Relaxed structures: InAlS2

In InAlS2, a fraction x of the Al atoms was replaced by Ga. Every composition used one cell of 8 atoms with 2 of these sites, and the atoms and the lattice relaxed.

InAlS2 (P-1), relaxed in PBEsol (GPAW):
{"group": "P-1", "cell": {"a": 5.889, "b": 6.321, "c": 6.341, "alpha": 76.51, "beta": 62.35, "gamma": 62.3}, "sites": [["Al", "2i", 0.2397, 0.0109, 0.5101], ["In", "2i", 0.3138, 0.4377, 0.9343], ["S", "2i", 0.1637, 0.6911, 0.5019], ["S", "2i", 0.357, 0.998, 0.8079]]}

InAlS2 (P-1), relaxed in AM05 (VASP):
{"group": "P-1", "cell": {"a": 5.869, "b": 6.451, "c": 6.461, "alpha": 80.22, "beta": 63.79, "gamma": 63.7}, "sites": [["Al", "2i", 0.2502, 0.9902, 0.5096], ["In", "2i", 0.2493, 0.422, 0.0796], ["S", "2i", 0.136, 0.7015, 0.4983], ["S", "2i", 0.3643, 0.0019, 0.7978]]}

InAlS2 (P-1), relaxed in r2SCAN (VASP):
{"group": "P-1", "cell": {"a": 5.871, "b": 6.475, "c": 6.484, "alpha": 79.93, "beta": 63.77, "gamma": 63.68}, "sites": [["Al", "2i", 0.2502, 0.9895, 0.5101], ["In", "2i", 0.2493, 0.4235, 0.0782], ["S", "2i", 0.1343, 0.7042, 0.4998], ["S", "2i", 0.366, 0.0002, 0.7952]]}

InAlS2 (P-1), relaxed in r2SCAN-L (VASP):
{"group": "P-1", "cell": {"a": 5.883, "b": 6.472, "c": 6.475, "alpha": 79.99, "beta": 63.64, "gamma": 63.6}, "sites": [["Al", "2i", 0.2501, 0.9911, 0.5088], ["In", "2i", 0.2499, 0.4238, 0.0766], ["S", "2i", 0.1357, 0.7048, 0.4993], ["S", "2i", 0.3645, 0.0007, 0.795]]}

InAlS2 (P-1), relaxed in HSE06 (VASP):
{"group": "P-1", "cell": {"a": 5.884, "b": 6.557, "c": 6.573, "alpha": 80.94, "beta": 64.39, "gamma": 64.25}, "sites": [["Al", "2i", 0.2503, 0.9897, 0.5099], ["In", "2i", 0.249, 0.4142, 0.0884], ["S", "2i", 0.1303, 0.71, 0.4988], ["S", "2i", 0.3701, 0.0015, 0.789]]}

InAlS2 (P-1), relaxed in WC (SIESTA):
{"group": "P-1", "cell": {"a": 5.943, "b": 6.309, "c": 6.316, "alpha": 78.29, "beta": 62.2, "gamma": 62.19}, "sites": [["Al", "2i", 0.2501, 0.9891, 0.5106], ["In", "2i", 0.2493, 0.4424, 0.0589], ["S", "2i", 0.1654, 0.9971, 0.1892], ["S", "2i", 0.3344, 0.3111, 0.5029]]}

In2AlGaS4 (C2), relaxed in PBEsol (GPAW) (doubtful):
{"group": "C2", "cell": {"a": 9.811, "b": 7.964, "c": 5.947, "beta": 127.18}, "sites": [["Al", "2a", 0, 0.0105, 0], ["Ga", "2b", 0, 0.9886, 0.5], ["In", "2a", 0, 0.5601, 0], ["In", "2b", 0, 0.4402, 0.5], ["S", "4c", 0.1568, 0.1558, 0.9006], ["S", "4c", 0.1574, 0.8445, 0.3921]]}

In2AlGaS4 (C2), relaxed in AM05 (VASP):
{"group": "C2", "cell": {"a": 9.857, "b": 8.259, "c": 5.913, "beta": 125.45}, "sites": [["Al", "2a", 0, 0.0098, 0], ["Ga", "2b", 0, 0.9892, 0.5], ["In", "2a", 0, 0.5755, 0], ["In", "2b", 0, 0.4254, 0.5], ["S", "4c", 0.1508, 0.15, 0.888], ["S", "4c", 0.1512, 0.8501, 0.3834]]}

In2AlGaS4 (C2), relaxed in HSE06 (VASP):
{"group": "C2", "cell": {"a": 9.981, "b": 8.455, "c": 5.941, "beta": 124.97}, "sites": [["Al", "2a", 0, 0.0104, 0], ["Ga", "2b", 0, 0.9886, 0.5], ["In", "2a", 0, 0.5835, 0], ["In", "2b", 0, 0.4171, 0.5], ["S", "4c", 0.1464, 0.1461, 0.8835], ["S", "4c", 0.147, 0.854, 0.3772]]}

In2AlGaS4 (C2), relaxed in WC (SIESTA):
{"group": "C2", "cell": {"a": 9.824, "b": 7.925, "c": 5.99, "beta": 127.39}, "sites": [["Al", "2b", 0, 0.9897, 0.5], ["Ga", "2a", 0, 0.0109, 0], ["In", "2a", 0, 0.5539, 0], ["In", "2b", 0, 0.4464, 0.5], ["S", "4c", 0.1581, 0.8437, 0.9135], ["S", "4c", 0.1585, 0.1559, 0.4207]]}

InGaS2 (C2/c), relaxed in PBEsol (GPAW) (doubtful):
{"group": "C2/c", "cell": {"a": 9.808, "b": 7.909, "c": 6.013, "beta": 127.42}, "sites": [["Ga", "4e", 0, 0.0114, 0.25], ["In", "4e", 0, 0.4442, 0.75], ["S", "8f", 0.1587, 0.158, 0.147]]}

InGaS2 (C2/c), relaxed in r2SCAN-L (VASP):
{"group": "C2/c", "cell": {"a": 9.915, "b": 8.158, "c": 6.028, "beta": 126.25}, "sites": [["Ga", "4e", 0, 0.0098, 0.25], ["In", "4e", 0, 0.4345, 0.75], ["S", "8f", 0.1514, 0.152, 0.138]]}

InGaS2 (C2/c), relaxed in HSE06 (VASP):
{"group": "C2/c", "cell": {"a": 9.977, "b": 8.394, "c": 6.012, "beta": 125.19}, "sites": [["Ga", "4e", 0, 0.012, 0.25], ["In", "4e", 0, 0.4203, 0.75], ["S", "8f", 0.1475, 0.1477, 0.1296]]}
